Relaxed structures: In5AlPSb5

One point defect at a time was put into In5AlPSb5: In vacancy (site 5 of 5); P-on-Sb antisite (site 2 of 5); O interstitial. The perfect cell has 36 atoms. Its lattice was held, and the atoms relaxed.

In5AlPSb5 (P1), relaxed in r2SCAN:
36
Lattice="-2.0732 -4.5207 8.7905 -7.7402 -2.2604 -8.7824 9.8135 -6.7811 -0.0081" pbc="T T T"
In -1.64 -6.781 -7.22
In -4.941 -4.52 -5.854
P -3.579 -6.78 -5.505
In 1.099 -9.041 -4.423
Sb 2.702 -6.78 -4.069
Sb -7.112 -4.52 -4.061
In -2.625 -6.781 -3.068
In -2.625 -2.26 -3.068
Sb -1 -9.042 -2.527
Sb -1 -4.521 -2.527
In 3.532 -6.782 -1.418
In -6.282 -4.522 -1.409
Sb 5.141 -9.042 -1.091
Sb -4.673 -6.782 -1.083
Sb 5.141 -4.522 -1.091
Al -0.059 -9.042 0.015
Al 9.755 -6.782 0.007
Al -0.059 -4.521 0.015
Sb 1.398 -11.302 0.414
Sb 1.398 -6.782 0.414
Sb 1.398 -2.261 0.414
In 6.1 -9.041 1.563
In -3.713 -6.781 1.571
Sb -2.065 -9.041 1.789
Sb 7.748 -6.781 1.781
Sb -2.065 -4.52 1.789
In 2.799 -11.301 2.928
In 2.799 -6.78 2.928
P 4.161 -9.041 3.278
P -5.653 -6.78 3.286
In -0.974 -9.041 4.367
In -0.974 -4.52 4.367
Sb 0.629 -6.78 4.722
In 5.115 -9.042 5.714
Sb -3.074 -4.521 6.263
In 1.458 -6.782 7.373

In5AlPSb5 (P1), relaxed in r2SCAN+D3(BJ):
36
Lattice="-2.0607 -4.5002 8.7476 -7.6923 -2.2501 -8.7393 9.753 -6.7502 -0.0083" pbc="T T T"
In -1.63 -6.75 -7.184
In -4.907 -4.499 -5.828
P -3.559 -6.749 -5.479
In 1.094 -9 -4.402
Sb 2.688 -6.75 -4.05
Sb -7.065 -4.5 -4.042
In -2.609 -6.75 -3.055
In -2.609 -2.25 -3.055
Sb -0.994 -9.001 -2.514
Sb -0.994 -4.501 -2.514
In 3.508 -6.751 -1.408
In -6.245 -4.501 -1.4
Sb 5.11 -9.001 -1.086
Sb -4.643 -6.751 -1.077
Sb 5.11 -4.501 -1.086
Al -0.059 -9.001 0.015
Al 9.694 -6.751 0.007
Al -0.059 -4.501 0.015
Sb 1.386 -11.251 0.415
Sb 1.386 -6.751 0.415
Sb 1.386 -2.251 0.415
In 6.062 -9 1.555
In -3.691 -6.75 1.563
Sb -2.053 -9 1.78
Sb 7.7 -6.75 1.772
Sb -2.053 -4.5 1.78
In 2.785 -11.25 2.912
In 2.785 -6.75 2.912
P 4.133 -8.999 3.261
P -5.62 -6.749 3.269
In -0.967 -9 4.346
In -0.967 -4.5 4.346
Sb 0.628 -6.75 4.698
In 5.083 -9 5.684
Sb -3.055 -4.501 6.233
In 1.447 -6.751 7.339

A neutral In vacancy (site 5 of 5) in In5AlPSb5 (P1), 36-atom cell, relaxed in r2SCAN:
35
Lattice="-2.0732 -4.5207 8.7905 -7.7402 -2.2604 -8.7824 9.8135 -6.7811 -0.0081" pbc="T T T"
In -1.716 -6.83 -7.367
In -4.937 -4.532 -5.87
P -3.582 -6.797 -5.545
In 1.206 -8.935 -4.284
In 1.185 -4.661 -4.32
Sb -7.099 -4.527 -4.024
Sb 3.033 -6.787 -3.418
In -2.617 -6.795 -3.102
In -2.688 -2.258 -3.057
Sb -1.003 -9.055 -2.489
Sb -1.013 -4.524 -2.513
Sb 4.897 -4.797 -1.271
In -6.223 -4.474 -1.346
Sb 4.917 -8.739 -1.248
Sb -4.647 -6.824 -1.077
Al 0.01 -8.979 0.04
Al 9.762 -6.771 0.016
Al 0.006 -4.588 0.005
Sb 1.621 -6.778 0.165
Sb 1.406 -2.268 0.384
Sb 1.41 -11.293 0.47
In 6.029 -8.943 1.456
In -3.678 -6.822 1.604
Sb -2.105 -4.483 1.695
Sb -2.022 -9.12 1.824
Sb 7.791 -6.737 1.854
In 2.754 -6.778 2.803
In 2.723 -11.296 3.066
P 4.147 -9.022 3.244
P -5.652 -6.788 3.279
In -1.065 -4.471 4.321
Sb 0.573 -6.766 4.64
In 5.038 -9.033 5.703
Sb -3.111 -4.508 6.271
In 1.457 -6.838 7.299

A neutral In vacancy (site 5 of 5) in In5AlPSb5 (P1), 36-atom cell, relaxed in PBEsol:
35
Lattice="-2.0704 -4.5003 8.7545 -7.6837 -2.25 -8.7356 9.754 -6.7501 -0.0188" pbc="T T T"
In -1.708 -6.803 -7.342
In -4.896 -4.508 -5.836
P -3.556 -6.764 -5.517
In 1.199 -8.884 -4.263
In 1.175 -4.659 -4.315
Sb -7.045 -4.5 -3.987
Sb 3.025 -6.751 -3.352
In -2.595 -6.76 -3.087
In -2.695 -2.241 -3.027
Sb -1.002 -9.019 -2.475
Sb -1.006 -4.493 -2.501
Sb 4.826 -4.842 -1.279
In -6.17 -4.432 -1.317
Sb 4.854 -8.629 -1.234
Sb -4.617 -6.797 -1.068
Al 0.037 -8.919 0.035
Al 9.708 -6.738 0
Al 0.032 -4.586 0.001
Sb 1.701 -6.748 0.101
Sb 1.401 -2.261 0.382
Sb 1.405 -11.237 0.474
In 5.989 -8.906 1.452
In -3.662 -6.795 1.613
Sb -2.09 -4.466 1.681
Sb -2.009 -9.083 1.801
Sb 7.742 -6.705 1.838
In 2.74 -6.749 2.774
In 2.681 -11.24 3.07
P 4.11 -8.984 3.227
P -5.633 -6.75 3.278
In -1.065 -4.449 4.301
Sb 0.566 -6.745 4.603
In 4.982 -8.999 5.677
Sb -3.103 -4.489 6.243
In 1.442 -6.824 7.257

A neutral In vacancy (site 5 of 5) in In5AlPSb5 (P1), 36-atom cell, relaxed in r2SCAN+D3(BJ):
35
Lattice="-2.0607 -4.5002 8.7476 -7.6923 -2.2501 -8.7393 9.753 -6.7502 -0.0083" pbc="T T T"
In -1.707 -6.799 -7.339
In -4.905 -4.512 -5.842
P -3.559 -6.766 -5.52
In 1.201 -8.89 -4.261
In 1.179 -4.648 -4.299
Sb -7.053 -4.506 -4
Sb 3.02 -6.756 -3.38
In -2.601 -6.765 -3.089
In -2.678 -2.248 -3.037
Sb -0.999 -9.017 -2.474
Sb -1.007 -4.501 -2.5
Sb 4.854 -4.791 -1.268
In -6.18 -4.45 -1.331
Sb 4.873 -8.679 -1.242
Sb -4.617 -6.795 -1.07
Al 0.018 -8.932 0.039
Al 9.703 -6.74 0.016
Al 0.014 -4.571 0.003
Sb 1.634 -6.747 0.147
Sb 1.396 -2.257 0.383
Sb 1.399 -11.241 0.474
In 5.99 -8.9 1.446
In -3.654 -6.793 1.6
Sb -2.093 -4.461 1.68
Sb -2.006 -9.081 1.814
Sb 7.744 -6.705 1.848
In 2.74 -6.748 2.783
In 2.702 -11.245 3.057
P 4.118 -8.983 3.227
P -5.621 -6.756 3.265
In -1.063 -4.447 4.297
Sb 0.567 -6.736 4.608
In 5.001 -8.993 5.677
Sb -3.094 -4.489 6.243
In 1.448 -6.81 7.258

A neutral P-on-Sb antisite (site 2 of 5) in In5AlPSb5 (P1), 36-atom cell, relaxed in r2SCAN:
36
Lattice="-2.0732 -4.5207 8.7905 -7.7402 -2.2604 -8.7824 9.8135 -6.7811 -0.0081" pbc="T T T"
In -1.641 -6.78 -7.203
In -4.937 -4.517 -5.815
P -3.573 -6.788 -5.476
In 1.072 -9.041 -4.419
Sb 2.701 -6.784 -4.114
Sb -7.132 -4.516 -4.008
In -2.649 -2.241 -3.057
In -2.632 -6.783 -3.02
Sb -0.996 -9.077 -2.486
Sb -1.005 -4.507 -2.527
In 3.542 -6.772 -1.449
In -6.443 -4.523 -1.297
Sb 5.086 -9.074 -1.092
Sb -4.732 -6.753 -1.066
Sb 5.152 -4.52 -1.093
Al 0.065 -9.245 0.039
Al -0.052 -4.515 0.018
Al 0.068 -13.363 0.054
P 1.402 -11.303 0.412
Sb 1.398 -6.837 0.383
Sb 1.396 -2.203 0.445
In 6.131 -9.02 1.525
In -3.69 -6.802 1.551
Sb -2.014 -9.071 1.757
Sb 7.798 -6.748 1.755
Sb -2.059 -4.522 1.788
In 2.725 -11.301 2.78
In 2.799 -6.783 2.903
P 4.153 -9.056 3.216
P -5.652 -6.757 3.26
In -0.98 -9.038 4.359
In -0.986 -4.522 4.377
Sb 0.633 -6.781 4.721
In 5.104 -9.06 5.672
Sb -3.056 -4.501 6.314
In 1.448 -6.792 7.388

A neutral P-on-Sb antisite (site 2 of 5) in In5AlPSb5 (P1), 36-atom cell, relaxed in PBEsol:
36
Lattice="-2.0704 -4.5003 8.7545 -7.6837 -2.25 -8.7356 9.754 -6.7501 -0.0188" pbc="T T T"
In -1.629 -6.749 -7.161
In -4.892 -4.496 -5.785
P -3.551 -6.757 -5.449
In 1.071 -9 -4.396
Sb 2.699 -6.752 -4.101
Sb -7.075 -4.495 -3.982
In -2.634 -2.23 -3.05
In -2.615 -6.753 -3.01
Sb -0.99 -9.036 -2.478
Sb -0.999 -4.485 -2.522
In 3.519 -6.741 -1.44
In -6.409 -4.503 -1.275
Sb 5.061 -9.036 -1.096
Sb -4.698 -6.721 -1.059
Sb 5.132 -4.499 -1.094
Al 0.066 -9.206 0.038
Al -0.054 -4.495 0.017
Al 0.069 -13.301 0.052
P 1.397 -11.252 0.415
Sb 1.385 -6.807 0.38
Sb 1.383 -2.193 0.447
In 6.087 -8.978 1.518
In -3.675 -6.772 1.554
Sb 7.747 -6.717 1.74
Sb -2.006 -9.029 1.752
Sb -2.053 -4.502 1.786
In 2.714 -11.25 2.757
In 2.786 -6.751 2.883
P 4.12 -9.014 3.193
P -5.626 -6.726 3.249
In -0.979 -8.998 4.345
In -0.985 -4.501 4.364
Sb 0.632 -6.75 4.699
In 5.064 -9.019 5.631
Sb -3.047 -4.482 6.286
In 1.427 -6.763 7.362

A neutral P-on-Sb antisite (site 2 of 5) in In5AlPSb5 (P1), 36-atom cell, relaxed in r2SCAN+D3(BJ):
36
Lattice="-2.0607 -4.5002 8.7476 -7.6923 -2.2501 -8.7393 9.753 -6.7502 -0.0083" pbc="T T T"
In -1.629 -6.749 -7.167
In -4.905 -4.496 -5.787
P -3.553 -6.757 -5.45
In 1.067 -9 -4.396
Sb 2.689 -6.753 -4.095
Sb -7.085 -4.496 -3.987
In -2.617 -6.752 -3.005
In -2.634 -2.23 -3.044
Sb -0.993 -9.036 -2.474
Sb -1 -4.485 -2.516
In 3.519 -6.741 -1.44
In -6.404 -4.503 -1.287
Sb 5.055 -9.034 -1.087
Sb -4.703 -6.722 -1.06
Sb 5.122 -4.499 -1.087
Al 0.064 -9.203 0.038
Al -0.052 -4.494 0.017
Al 0.068 -13.303 0.053
P 1.391 -11.251 0.413
Sb 1.384 -6.806 0.381
Sb 1.383 -2.193 0.446
In 6.096 -8.979 1.517
In -3.664 -6.772 1.544
Sb -2 -9.03 1.749
Sb 7.751 -6.718 1.746
Sb -2.047 -4.502 1.78
In 2.71 -11.25 2.762
In 2.783 -6.752 2.885
P 4.125 -9.016 3.197
P -5.619 -6.725 3.242
In -0.972 -8.998 4.338
In -0.978 -4.502 4.357
Sb 0.632 -6.75 4.698
In 5.07 -9.02 5.64
Sb -3.038 -4.481 6.284
In 1.438 -6.762 7.354

A neutral O interstitial in In5AlPSb5 (P1), 36-atom cell, relaxed in r2SCAN:
37
Lattice="-2.0732 -4.5207 8.7905 -7.7402 -2.2604 -8.7824 9.8135 -6.7811 -0.0081" pbc="T T T"
Al 2.022 -9.097 -8.527
In -1.61 -6.847 -7.166
In -4.959 -4.623 -5.86
P -3.661 -2.344 -5.592
P -3.578 -6.841 -5.483
In 1.1 -4.567 -4.384
In 1.098 -9.089 -4.247
Sb 2.709 -6.82 -4.016
Sb -7.067 -4.547 -3.991
In -2.746 -2.398 -3.186
In -2.62 -6.836 -3.048
Sb -1.026 -4.551 -2.534
Sb -1.034 -9.104 -2.428
In 3.539 -6.818 -1.374
In -6.255 -4.562 -1.331
Sb 5.169 -9.068 -1.071
Sb -4.663 -6.836 -1.064
Sb 5.175 -4.581 -1.047
Al -0.087 -4.555 -0.004
Al -0.071 -9.098 0.09
Sb 1.357 -6.811 0.4
Sb 1.405 -11.338 0.462
Sb 1.396 -2.343 0.452
In 6.121 -9.054 1.587
In -3.72 -6.84 1.581
Sb -2.072 -9.087 1.847
Sb -2.077 -4.566 1.773
Sb 7.754 -6.828 1.995
In 2.772 -11.329 2.939
In 2.756 -6.791 2.897
P 4.095 -9.037 3.202
In -0.841 -4.56 4.285
Sb 0.656 -6.85 4.771
In 5.002 -8.987 5.62
Sb -3.286 -4.565 5.694
In 1.475 -6.845 7.437
O 6.818 -11.366 7.598

A neutral O interstitial in In5AlPSb5 (P1), 36-atom cell, relaxed in PBEsol:
37
Lattice="-2.0704 -4.5003 8.7545 -7.6837 -2.25 -8.7356 9.754 -6.7501 -0.0188" pbc="T T T"
Al 2.006 -9.058 -8.501
In -1.593 -6.817 -7.128
In -4.915 -4.605 -5.84
P -3.64 -2.336 -5.58
P -3.554 -6.809 -5.464
In 1.101 -4.546 -4.357
In 1.101 -9.043 -4.21
Sb 2.716 -6.786 -4.002
Sb -6.998 -4.518 -3.963
In -2.733 -2.393 -3.192
In -2.608 -6.802 -3.048
Sb -1.02 -4.531 -2.525
Sb -1.032 -9.058 -2.419
In 3.519 -6.785 -1.365
In -6.207 -4.531 -1.312
Sb 5.161 -9.02 -1.072
Sb -4.622 -6.803 -1.056
Sb 5.167 -4.564 -1.048
Al -0.094 -4.533 -0.002
Al -0.072 -9.058 0.089
Sb 1.395 -11.292 0.448
Sb 1.345 -6.778 0.393
Sb 1.386 -2.33 0.441
In 6.082 -9.01 1.581
In -3.701 -6.805 1.583
Sb -2.059 -9.044 1.848
Sb -2.064 -4.544 1.793
Sb 7.712 -6.795 1.995
In 2.763 -11.282 2.912
In 2.744 -6.758 2.87
P 4.059 -9 3.168
In -0.827 -4.538 4.295
Sb 0.668 -6.824 4.753
In 4.961 -8.939 5.568
Sb -3.28 -4.546 5.668
In 1.465 -6.821 7.41
O 6.656 -11.336 7.587

A neutral O interstitial in In5AlPSb5 (P1), 36-atom cell, relaxed in r2SCAN+D3(BJ):
37
Lattice="-2.0607 -4.5002 8.7476 -7.6923 -2.2501 -8.7393 9.753 -6.7502 -0.0083" pbc="T T T"
Al 1.998 -9.054 -8.487
In -1.593 -6.82 -7.13
In -4.929 -4.602 -5.844
P -3.644 -2.334 -5.574
P -3.559 -6.808 -5.464
In 1.098 -4.548 -4.356
In 1.097 -9.048 -4.209
Sb 2.701 -6.789 -3.995
Sb -7.011 -4.525 -3.968
In -2.731 -2.388 -3.18
In -2.606 -6.805 -3.042
Sb -1.024 -4.531 -2.522
Sb -1.033 -9.064 -2.413
In 3.521 -6.786 -1.362
In -6.208 -4.539 -1.318
Sb 5.148 -9.023 -1.064
Sb -4.627 -6.805 -1.058
Sb 5.156 -4.565 -1.041
Al -0.093 -4.534 -0.006
Al -0.074 -9.058 0.09
Sb 1.341 -6.779 0.393
Sb 1.378 -2.329 0.438
Sb 1.39 -11.289 0.451
In 6.09 -9.013 1.582
In -3.692 -6.807 1.576
Sb -2.058 -9.046 1.844
Sb -2.059 -4.546 1.779
Sb 7.71 -6.799 2.001
In 2.756 -11.279 2.915
In 2.739 -6.757 2.872
P 4.063 -8.996 3.173
In -0.824 -4.541 4.281
Sb 0.664 -6.824 4.752
In 4.968 -8.945 5.578
Sb -3.268 -4.544 5.664
In 1.474 -6.817 7.407
O 6.719 -11.305 7.575
